Relaxed structures: Ta2NbAsO10

In Ta2NbAsO10 at 10 GPa, every Nb atom was replaced by P or Sb. Each began in the structure of Ta2NbAsO10, and the atoms and the lattice relaxed at 10 GPa within its symmetry.

Ta2PAsO10 (Pm), at 10 GPa, relaxed in PBE:
{"group": "Pm", "cell": {"a": 3.867, "b": 3.59, "c": 11.968, "beta": 90.0}, "sites": [["As", "1a", 0.9035, 0, 0.1265], ["O", "1a", 0.0031, 0, 0.2906], ["O", "1a", 0.0113, 0, 0.7238], ["O", "1a", 0.0322, 0, 0.9859], ["O", "1a", 0.4764, 0, 0.1328], ["O", "1a", 0.497, 0, 0.8567], ["O", "1b", 0.0016, 0.5, 0.1623], ["O", "1b", 0.0233, 0.5, 0.5046], ["O", "1b", 0.5323, 0.5, 0.3509], ["O", "1b", 0.5393, 0.5, 0.6522], ["O", "1b", 0.9779, 0.5, 0.8379], ["P", "1a", 0.8754, 0, 0.8648], ["Ta", "1b", 0.0579, 0.5, 0.3472], ["Ta", "1b", 0.0689, 0.5, 0.6638]]}

Ta2SbAsO10 (Pm), at 10 GPa, relaxed in PBE:
{"group": "Pm", "cell": {"a": 3.799, "b": 3.736, "c": 12.703, "beta": 90.47}, "sites": [["As", "1a", 0.927, 0, 0.8577], ["O", "1a", 0.0017, 0, 0.3085], ["O", "1a", 0.0027, 0, 0.7022], ["O", "1a", 0.031, 0, 0.9886], ["O", "1a", 0.4843, 0, 0.8425], ["O", "1a", 0.496, 0, 0.141], ["O", "1b", 0.008, 0.5, 0.5046], ["O", "1b", 0.503, 0.5, 0.3533], ["O", "1b", 0.5197, 0.5, 0.6441], ["O", "1b", 0.9965, 0.5, 0.8238], ["O", "1b", 0.9982, 0.5, 0.1824], ["Sb", "1a", 0.9943, 0, 0.1386], ["Ta", "1b", 0.003, 0.5, 0.3572], ["Ta", "1b", 0.0346, 0.5, 0.6557]]}
